Relaxed structures: Ge3Se4

Films of Ge3Se4 with (010) faces were cut to different thicknesses. Each has the bulk's composition, and bare surfaces. The in-plane lattice was held at the bulk's, and all atoms relaxed.

The (010) surface of Ge3Se4 (C2/m), 3.7 Å film, relaxed in r2SCAN:
14
Lattice="12.9984 -0.0153 0 -0.0801 6.5916 0 0 0 14.8575" pbc="T T F"
Se 8.646 1.452 5.959
Se 4.273 5.124 5.959
Ge 6.459 3.288 6.396
Se 1.355 1.22 6.704
Se 11.563 5.357 6.704
Ge 3.15 3.304 7.231
Ge 9.769 3.272 7.231
Ge 9.689 0.001 7.627
Ge 3.229 6.576 7.627
Se 5.104 2.068 8.153
Se 7.814 4.508 8.153
Ge 0 0 8.461
Se 10.812 1.821 8.898
Se 2.106 4.756 8.898

The (010) surface of Ge3Se4 (C2/m), 3.7 Å film, relaxed in PBEsol:
14
Lattice="12.9263 0.0119 0 -0.066 6.5157 0 0 0 14.8575" pbc="T T F"
Se 8.525 1.483 5.982
Se 4.336 5.045 5.982
Ge 6.43 3.264 6.447
Se 1.361 1.283 6.686
Se 11.5 5.244 6.686
Ge 3.135 3.258 7.248
Ge 9.725 3.27 7.248
Ge 3.295 0.006 7.609
Ge 9.565 6.522 7.609
Se 5.069 1.98 8.171
Se 7.791 4.547 8.171
Ge 0 0 8.41
Se 10.832 1.793 8.875
Se 2.029 4.735 8.875

The (010) surface of Ge3Se4 (C2/m), 5.6 Å film, relaxed in r2SCAN:
21
Lattice="12.9984 -0.0153 0 -0.0801 6.5916 0 0 0 16.7149" pbc="T T F"
Se 8.396 1.421 6.485
Se 4.522 5.155 6.485
Se 1.681 0.286 6.635
Ge 3.371 2.858 6.586
Ge 9.547 3.718 6.586
Se 11.237 6.291 6.635
Ge 6.459 3.288 6.666
Ge 0 0 8.357
Ge 9.917 0.824 8.357
Se 5.154 1.852 8.357
Se 11.165 2.933 8.357
Se 1.753 3.643 8.357
Se 7.764 4.724 8.357
Ge 3.001 5.752 8.357
Ge 6.459 3.288 10.049
Se 1.681 0.286 10.08
Ge 3.371 2.858 10.129
Ge 9.547 3.718 10.129
Se 11.237 6.291 10.08
Se 8.396 1.421 10.23
Se 4.522 5.155 10.23

The (010) surface of Ge3Se4 (C2/m), 5.6 Å film, relaxed in PBEsol:
21
Lattice="12.9263 0.0119 0 -0.066 6.5157 0 0 0 16.7149" pbc="T T F"
Se 8.351 1.486 6.455
Se 4.509 5.042 6.455
Se 1.658 0.373 6.594
Se 11.202 6.155 6.594
Ge 3.29 2.718 6.673
Ge 6.43 3.264 6.714
Ge 9.571 3.809 6.673
Ge 0 0 8.357
Ge 9.827 0.789 8.357
Se 5.143 1.737 8.357
Se 11.192 2.861 8.357
Se 1.669 3.667 8.357
Se 7.717 4.79 8.357
Ge 3.033 5.739 8.357
Ge 3.29 2.718 10.042
Ge 6.43 3.264 10.001
Ge 9.571 3.809 10.042
Se 1.658 0.373 10.121
Se 11.202 6.155 10.121
Se 8.351 1.486 10.259
Se 4.509 5.042 10.259

The (010) surface of Ge3Se4 (C2/m), 7.4 Å film, relaxed in r2SCAN:
28
Lattice="12.9984 -0.0153 0 -0.0801 6.5916 0 0 0 18.5724" pbc="T T F"
Se 2.384 0.837 5.933
Se 10.534 5.739 5.933
Se 8.209 2.363 5.98
Se 4.71 4.214 5.98
Ge 0 0 7.051
Ge 3.169 2.695 7.356
Ge 6.459 3.288 7.38
Ge 9.749 3.882 7.356
Se 11.69 2.1 7.491
Se 1.228 4.476 7.491
Ge 9.619 0.701 7.63
Ge 3.299 5.875 7.63
Se 5.19 1.726 8.613
Se 7.728 4.85 8.613
Se 1.269 1.562 9.959
Se 11.649 5.014 9.959
Ge 9.839 2.572 10.943
Ge 3.08 4.004 10.943
Se 7.767 1.173 11.082
Se 5.151 5.403 11.082
Ge 0 0 11.192
Ge 3.29 0.593 11.216
Ge 9.628 5.983 11.216
Ge 6.459 3.288 11.521
Se 11.249 0.91 12.593
Se 4.075 2.451 12.639
Se 8.843 4.125 12.639
Se 1.669 5.666 12.593

The (010) surface of Ge3Se4 (C2/m), 7.4 Å film, relaxed in PBEsol:
28
Lattice="12.9263 0.0119 0 -0.066 6.5157 0 0 0 18.5724" pbc="T T F"
Se 2.359 0.815 6.03
Se 10.502 5.713 6.03
Se 8.164 2.28 6.211
Se 4.697 4.247 6.211
Ge 0 0 7.213
Ge 3.127 2.659 7.485
Ge 9.734 3.869 7.485
Ge 6.43 3.264 7.594
Se 11.627 2.137 7.654
Se 1.234 4.391 7.654
Ge 9.593 0.652 7.827
Ge 3.268 5.876 7.827
Se 5.131 1.683 8.825
Se 7.729 4.844 8.825
Se 1.299 1.58 9.748
Se 11.561 4.947 9.748
Ge 9.764 2.624 10.746
Ge 3.096 3.904 10.746
Se 7.73 1.139 10.918
Se 5.131 5.389 10.918
Ge 0 0 10.978
Ge 3.303 0.605 11.087
Ge 9.557 5.923 11.087
Ge 6.43 3.264 11.359
Se 11.193 0.995 12.362
Se 1.667 5.532 12.362
Se 4.072 2.449 12.543
Se 8.789 4.078 12.543

The (010) surface of Ge3Se4 (C2/m), 9.3 Å film, relaxed in r2SCAN:
35
Lattice="12.9984 -0.0153 0 -0.0801 6.5916 0 0 0 20.4298" pbc="T T F"
Se 8.269 1.306 6.356
Se 4.649 5.271 6.356
Se 1.599 0.676 6.622
Ge 3.269 3.086 6.603
Ge 6.459 3.288 6.611
Ge 9.65 3.491 6.603
Se 11.32 5.901 6.622
Ge 9.747 0.485 8.154
Se 5.004 2.056 8.241
Se 7.914 4.521 8.241
Ge 3.171 6.092 8.154
Ge 0 0 8.287
Se 11.255 2.499 8.31
Se 1.663 4.077 8.31
Se 1.759 0.675 10.215
Se 8.193 1.273 10.215
Ge 3.116 3.165 10.215
Ge 6.459 3.288 10.215
Ge 9.802 3.412 10.215
Se 4.725 5.304 10.215
Se 11.159 5.902 10.215
Ge 0 0 12.143
Se 11.255 2.499 12.12
Se 1.663 4.077 12.12
Se 5.004 2.056 12.188
Se 7.914 4.521 12.188
Ge 9.747 0.485 12.275
Ge 3.171 6.092 12.275
Se 1.599 0.676 13.808
Ge 3.269 3.086 13.826
Ge 6.459 3.288 13.819
Ge 9.65 3.491 13.826
Se 11.32 5.901 13.808
Se 8.269 1.306 14.074
Se 4.649 5.271 14.074

The (010) surface of Ge3Se4 (C2/m), 9.3 Å film, relaxed in PBEsol:
35
Lattice="12.9263 0.0119 0 -0.066 6.5157 0 0 0 20.4298" pbc="T T F"
Se 8.221 1.324 6.381
Se 4.639 5.204 6.381
Se 1.578 0.769 6.625
Se 11.283 5.758 6.625
Ge 3.224 3.029 6.682
Ge 6.43 3.264 6.658
Ge 9.636 3.499 6.682
Ge 9.685 0.435 8.18
Ge 3.175 6.093 8.18
Ge 0 0 8.319
Se 4.972 1.998 8.288
Se 11.243 2.432 8.329
Se 1.617 4.096 8.329
Se 7.888 4.53 8.288
Se 1.736 0.741 10.215
Se 8.145 1.252 10.215
Ge 3.105 3.159 10.215
Ge 6.43 3.264 10.215
Ge 9.756 3.368 10.215
Se 4.715 5.276 10.215
Se 11.124 5.786 10.215
Ge 0 0 12.111
Se 4.972 1.998 12.142
Se 11.243 2.432 12.101
Se 1.617 4.096 12.101
Se 7.888 4.53 12.142
Ge 9.685 0.435 12.25
Ge 3.175 6.093 12.25
Ge 3.224 3.029 13.748
Ge 9.636 3.499 13.748
Se 1.578 0.769 13.805
Ge 6.43 3.264 13.771
Se 11.283 5.758 13.805
Se 8.221 1.324 14.049
Se 4.639 5.204 14.049
